Crystal record: Dy9Fe2P4 (P4/mbm)

The starting structure is that of Zr9Ni2P4 (P4/mbm), with Zr replaced by Dy, and Ni replaced by Fe.

Method
VASP relaxed the atoms and the lattice in PBE, with PBE PAW potentials (P, Fe_pv, Dy_3), a 520 eV cutoff, Gaussian smearing of 0.1 eV and 2×2×7 k-points along the computed cell's own vectors. The spins are collinear and spin–orbit coupling is left out, so no moment has an orbital part. An atom's moment is the part within a sphere round it, so the atoms' moments needn't add up to the cell's. In a test, such moments on V to Ni lay typically 0.2 to 0.4 μB from measured ordered moments. In a test, a search of spin orders like the one below ended with antiparallel spins for three in four known antiferromagnets, and with parallel ones for seven in eight ferromagnets.

Computing times, on virtual CPUs of a shared Intel Xeon server
Method | k-points | Work | Runs | Total CPU time
PBE (VASP) | 2×2×7 | 1 cell of 30 atoms, relaxed | 4 | 7.4 h
A total includes any relaxation, mostly from another method's geometry, and further runs for band edges, spin states, other properties or references, whose cells and meshes can differ.

The 4f electrons of Dy are frozen in the core, as in Dy³⁺, so no computed moment includes theirs. By Hund's rules the free ion has 10 μB, from spin and orbit together, and a crystal's field can lower that. The PBE formation energy is against the pure elements, each relaxed by the same method, and has no fitted corrections. In a test on known compounds, such values lay typically 0.05 eV per atom from measured enthalpies, and over 0.18 in one case of ten. It doesn't show whether the crystal is stable against other compounds.

Structure
The crystal is tetragonal (P4/mbm). Its 30-atom cell in POSCAR format:
Dy9Fe2P4
1.0
12.8854 0 0
0 12.8854 0
0 0 3.9758
P Fe Dy
8 4 18
Direct
0.2241 0.0478 0
0.0478 0.7759 0
0.9522 0.2241 0
0.7759 0.9522 0
0.2759 0.5478 0
0.7241 0.4522 0
0.5478 0.7241 0
0.4522 0.2759 0
0.2723 0.2277 0
0.2277 0.7277 0
0.7723 0.2723 0
0.7277 0.7723 0
0 0 0
0.5 0.5 0
0.1165 0.1786 0.5
0.1786 0.8835 0.5
0.8214 0.1165 0.5
0.8835 0.8214 0.5
0.3835 0.6786 0.5
0.6165 0.3214 0.5
0.6786 0.6165 0.5
0.3214 0.3835 0.5
0.1078 0.3922 0
0.3922 0.8922 0
0.6078 0.1078 0
0.8922 0.6078 0
0.3798 0.1202 0.5
0.1202 0.6202 0.5
0.8798 0.3798 0.5
0.6202 0.8798 0.5

Spin moments in μB, without the 4f electrons of Dy, in the same order of atoms:
PBE: 0.01 0.01 0.01 0.01 0.01 0.01 0.01 0.01 1.07 1.07 1.07 1.07 −0.02 −0.02 −0.08 −0.08 −0.08 −0.08 −0.08 −0.08 −0.08 −0.08 −0.12 −0.12 −0.12 −0.12 −0.13 −0.13 −0.13 −0.13

Results
Net spin moment of the 30-atom cell, without the 4f electrons of Dy: PBE gives 2.20 μB
Formation energy: PBE gives −0.815 eV/atom
Volume: PBE gives 22.00 Å³ per atom

In PBE the state given has parallel spins, and no gap or one of under 0.1 eV. Its spins started with sizes of 3 μB on Fe. The crystal was first relaxed from a start with parallel spins, and two other patterns of signs were then tried at that geometry. The first state is the one given. The nearest other had antiparallel spins that don't cancel, with a net moment of 1.16 μB for this cell, and lay 2 meV per atom of Fe above it. So small a difference leaves the true order open. The relaxation kept the symmetry of the atoms and their starting spins. Any distortions of under 0.02 Å were then averaged out.